Crystal record: Hf2TiTaO8 (P2/m)

This crystal was derived from Hf2TiVO8 (P2/m; itself made from TiO2 by substitution) by replacing V by Ta.

Structure relaxed by PBE in the program VASP. Relaxed separately: the machine-learned potential SevenNet-l3i5.

Computing times, on virtual CPUs of a shared server
Method | k-points | One run
PBE (VASP) | 7×10×3 | 3 min on 8 CPUs
LAK (VASP) | 7×10×3 | 10 min on 8 CPUs
SevenNet-l3i5 | n/a | under 1 s on 1 CPU
One run is the wall time to compute the 12-atom cell from scratch, at fixed geometry with those k-points, plus any analysis of its bands, orbitals and charges, which differs between methods.

PBE often misses the gap of magnetic compounds like this one. The density of states is a broadened average over interpolated bands, and can be 20% or more from the value at the Fermi level itself. The spins were started parallel, and another order may lie lower.

The crystal is monoclinic (P2/m). Its primitive cell in POSCAR format:
Hf2TiTaO8
1.0
-0.0561 0 -4.8085
0 3.1388 0
9.6315 0 -0.0093
O Ti Ta Hf
8 1 1 2
Direct
0.3107 0.5 0.0946
0.1986 0 0.8494
0.8014 0 0.1506
0.6893 0.5 0.9054
0.3026 0.5 0.5968
0.2056 0 0.3513
0.7944 0 0.6487
0.6974 0.5 0.4032
0.5 0 0
0.5 0 0.5
0.9943 0.5 0.761
0.0057 0.5 0.239

Formation energy (eV/atom): PBE gives −3.169
Spin moment per atom (μB): PBE gives 0.03
Volume per atom (Å³): PBE gives 12.11, SevenNet-l3i5 gives 12.14
Bulk modulus (GPa): SevenNet-l3i5 gives 185
Density of states within 0.4 eV of E_F (states/eV per atom): PBE gives 0.29

It has no band gap in PBE, and the states at the Fermi level are mainly Ti d and Ta d.

At 0 K, SevenNet-l3i5 finds no imaginary vibration in a supercell of 48 atoms.